Relaxed structures: Mg6AuAg

The Ag and Au atoms of Mg6AuAg were arranged in different patterns on the sites that they share. All patterns used one cell of 16 atoms with 4 of these sites, and the atoms and the lattice relaxed.

Mg6AuAg (P4/mmm), P4/mmm order with 33% unlike pairs, relaxed in PBEsol (VASP):
{"group": "P4/mmm", "cell": {"a": 4.271, "c": 8.394}, "sites": [["Ag", "1c", 0.5, 0.5, 0], ["Au", "1d", 0.5, 0.5, 0.5], ["Mg", "1a", 0, 0, 0], ["Mg", "1b", 0, 0, 0.5], ["Mg", "4i", 0, 0.5, 0.2552]]}

Mg6AuAg (I4/mmm), relaxed in PBEsol (VASP):
{"group": "I4/mmm", "cell": {"a": 6.041, "c": 8.384}, "sites": [["Ag", "2b", 0, 0, 0.5], ["Au", "2a", 0, 0, 0], ["Mg", "4c", 0, 0.5, 0], ["Mg", "8f", 0.25, 0.25, 0.25]]}

Mg6AuAg (P4/mmm), P4/mmm order with 67% unlike pairs, relaxed in PBEsol (VASP):
{"group": "P4/mmm", "cell": {"a": 6.047, "c": 4.186}, "sites": [["Ag", "1c", 0.5, 0.5, 0], ["Au", "1a", 0, 0, 0], ["Mg", "2f", 0, 0.5, 0], ["Mg", "4k", 0.2475, 0.2475, 0.5]]}
